Crystal record: CaCoPt2Ga4 (R-3m)

CaCoPt2Ga4 was built from CaCoNi2Ga4 (R-3m) by replacing Ni by Pt.

How was it computed?
We optimised the atoms and lattice with plane-wave PBEsol in VASP, keeping the symmetry. We then ran r2SCAN (VASP) and MS-B86bl (VASP) on the result. For comparison we relaxed it with the machine-learned potential SevenNet-0.

Computing times, on virtual CPUs of a shared Intel Xeon server
Method | k-points | One run
PBEsol (VASP) | 11×11×11 | not given
r2SCAN (VASP) | 11×11×11 | not given
MS-B86bl (VASP) | 11×11×11 | not given
SevenNet-0 | n/a | under 1 s on 1 CPU
PBEsol+DMFT (w2dynamics) | 10×10×10 | 7.6 min on 8 CPUs
One run is the wall time to compute the 8-atom cell from scratch, at fixed geometry with those k-points, plus any analysis of its bands, orbitals and charges, which differs between methods. DMFT's k-points and times are for primitive cells, which can have fewer atoms, and one run covers its bands and all the iterations of its loop.

MS-B86bl is a meta-GGA “made simple”, meant for molecules on metals. The density of states is a broadened average over interpolated bands, and can be 20% or more from the value at the Fermi level itself. The spins were started parallel, and another order may lie lower.

What does the calculation predict?
Property | PBEsol | SevenNet-0 | r2SCAN | MS-B86bl
Formation energy (eV/atom) | −0.566 | −0.590 | n/a | n/a
Spin moment per atom (μB) | 0.08 | n/a | 0.15 | 0.15
Volume per atom (Å³) | 16.55 | 16.91 | n/a | n/a
Density of states at E_F (states/eV per atom) | 0.49 | n/a | 0.35 | 0.36

It has no band gap in PBEsol, and the states at the Fermi level are mainly Co d and Pt d. Dynamical mean-field theory (PBEsol+DMFT in w2dynamics; U = 7.3 eV and J = 0.88 eV on Co d) describes the paramagnet at 600 K. Such results depend on U and J. The paramagnet is a Fermi liquid. It has a mass enhancement of 1.5 and no large unscreened d moment.

What is known of its stability?
At 0 K, SevenNet-0 finds it unstable, with imaginary vibration at the zone centre (down to 52i cm⁻¹).

Where are the atoms?
data_CaCoPt2Ga4
_symmetry_space_group_name_H-M 'R-3m'
_symmetry_Int_Tables_number 166
_cell_length_a 4.181
_cell_length_b 4.181
_cell_length_c 26.24
_cell_angle_alpha 90
_cell_angle_beta 90
_cell_angle_gamma 120
loop_
_atom_site_label
_atom_site_fract_x
_atom_site_fract_y
_atom_site_fract_z
Ca1 0 0 0
Co1 0 0 0.5
Pt1 0 0 0.2342
Ga1 0 0 0.1351
Ga2 0 0 0.4029